Relaxed structures: Sr2As

One point defect at a time was put into Sr2As: Sr vacancy (8-fold site); Sr vacancy (9-fold site); As interstitial. The perfect cell has 30 atoms. Its lattice was held, and the atoms relaxed.

A neutral Sr vacancy (8-fold site) in Sr2As (I4/mmm), 30-atom cell, spin-polarized, relaxed in r2SCAN:
{"group": "C2/m", "cell": {"a": 15.241, "b": 16.901, "c": 10.777, "beta": 135.0}, "sites": [["As", "4h", 0, 0.3658, 0.5], ["As", "8j", 0.1021, 0.1406, 0.89], ["As", "8j", 0.1986, 0.3681, 0.3096], ["Sr", "2b", 0, 0.5, 0], ["Sr", "4h", 0, 0.1806, 0.5], ["Sr", "4i", 0.0865, 0, 0.3509], ["Sr", "4i", 0.0867, 0.5, 0.3985], ["Sr", "4i", 0.1981, 0, 0.7754], ["Sr", "4i", 0.2463, 0.5, 0.8462], ["Sr", "8j", 0.1031, 0.3229, 0.8927], ["Sr", "8j", 0.1922, 0.1836, 0.2905]]}

A neutral Sr vacancy (8-fold site) in Sr2As (I4/mmm), 30-atom cell, spin-polarized, relaxed in PBEsol (doubtful):
{"group": "C2/m", "cell": {"a": 15.053, "b": 16.726, "c": 10.644, "beta": 135.0}, "sites": [["As", "4h", 0, 0.3663, 0.5], ["As", "8j", 0.1026, 0.1401, 0.889], ["As", "8j", 0.1988, 0.3684, 0.3086], ["Sr", "2b", 0, 0.5, 0], ["Sr", "4h", 0, 0.1813, 0.5], ["Sr", "4i", 0.0863, 0.5, 0.3978], ["Sr", "4i", 0.0879, 0, 0.3493], ["Sr", "4i", 0.1957, 0, 0.7752], ["Sr", "4i", 0.2472, 0.5, 0.8448], ["Sr", "8j", 0.1033, 0.3224, 0.8943], ["Sr", "8j", 0.1938, 0.1835, 0.2922]]}

A neutral Sr vacancy (9-fold site) in Sr2As (I4/mmm), 30-atom cell, spin-polarized, relaxed in r2SCAN:
{"group": "I4", "cell": {"a": 10.777, "c": 16.901}, "sites": [["As", "2a", 0, 0, 0.5729], ["As", "2a", 0, 0, 0.8361], ["As", "8c", 0.1028, 0.3163, 0.3287], ["As", "8c", 0.1082, 0.2944, 0.0678], ["Sr", "2a", 0, 0, 0.0231], ["Sr", "4b", 0, 0.5, 0.1852], ["Sr", "8c", 0.086, 0.3025, 0.8831], ["Sr", "8c", 0.0995, 0.7999, 0.7014], ["Sr", "8c", 0.0996, 0.2706, 0.5112], ["Sr", "8c", 0.0996, 0.7992, 0.2117]]}

A neutral Sr vacancy (9-fold site) in Sr2As (I4/mmm), 30-atom cell, spin-polarized, relaxed in PBEsol:
{"group": "I4", "cell": {"a": 10.644, "c": 16.726}, "sites": [["As", "2a", 0, 0, 0.5737], ["As", "2a", 0, 0, 0.8353], ["As", "8c", 0.1034, 0.317, 0.3288], ["As", "8c", 0.1079, 0.2955, 0.0677], ["Sr", "2a", 0, 0, 0.0236], ["Sr", "4b", 0, 0.5, 0.1855], ["Sr", "8c", 0.0878, 0.3024, 0.8827], ["Sr", "8c", 0.0982, 0.8008, 0.2118], ["Sr", "8c", 0.0994, 0.2733, 0.5114], ["Sr", "8c", 0.1001, 0.8005, 0.7014]]}

A neutral As interstitial in Sr2As (I4/mmm), 30-atom cell, spin-polarized, relaxed in r2SCAN:
31
Lattice="9.6395 -4.8197 0 4.8197 9.6395 0 7.2296 2.4099 8.4507" pbc="T T T"
Sr 7.3 -0.016 0.019
Sr 7.366 4.786 0.029
Sr 12.053 4.823 0.03
Sr 12.156 -0.239 0.418
Sr 2.443 0.208 0.418
As 7.433 2.434 2.269
As 12.093 2.362 2.325
As 7.326 7.247 2.325
As 11.986 7.174 2.269
As 10.903 -2.446 2.405
As 3.695 2.416 2.405
Sr 5.104 -0.159 3.125
Sr 9.495 0.128 3.126
Sr 9.709 4.805 3.124
Sr 14.237 4.642 3.171
Sr 5.183 4.966 3.171
Sr 16.939 7.214 5.269
Sr 11.954 2.201 5.444
Sr 7.275 2.331 5.433
Sr 17.104 2.588 5.444
Sr 12.144 7.277 5.432
As 14.389 -0.002 6.222
As 14.67 4.791 6.223
As 9.64 0.021 6.251
As 9.71 4.804 6.264
As 9.779 9.588 6.251
Sr 16.772 -0.012 8.165
Sr 12.287 4.8 8.166
Sr 12.021 0.015 8.447
Sr 17.038 4.774 8.447
Sr 12.119 9.624 8.437

A neutral As interstitial in Sr2As (I4/mmm), 30-atom cell, spin-polarized, relaxed in PBEsol (doubtful):
31
Lattice="9.5201 -4.7601 0 4.7601 9.5201 0 7.1401 2.38 8.3628" pbc="T T T"
Sr 7.209 -0.014 0.028
Sr 7.277 4.723 0.062
Sr 11.901 4.767 0.062
Sr 11.994 -0.226 0.426
Sr 2.425 0.196 0.425
As 7.315 2.406 2.231
As 11.864 7.084 2.231
As 11.942 2.338 2.293
As 7.237 7.152 2.294
As 10.75 -2.419 2.383
As 3.671 2.388 2.382
Sr 5.045 -0.175 3.102
Sr 9.374 0.144 3.102
Sr 14.075 4.564 3.148
Sr 9.589 4.745 3.096
Sr 5.104 4.926 3.148
Sr 16.729 7.125 5.218
Sr 11.802 2.181 5.386
Sr 7.145 2.306 5.363
Sr 16.897 2.547 5.387
Sr 12.033 7.183 5.364
As 9.521 0.02 6.198
As 14.206 -0.007 6.162
As 9.589 4.745 6.199
As 14.493 4.737 6.162
As 9.657 9.47 6.198
Sr 16.579 -0.015 8.052
Sr 12.119 4.744 8.05
Sr 11.876 0.017 8.338
Sr 16.823 4.713 8.338
Sr 11.969 9.505 8.331
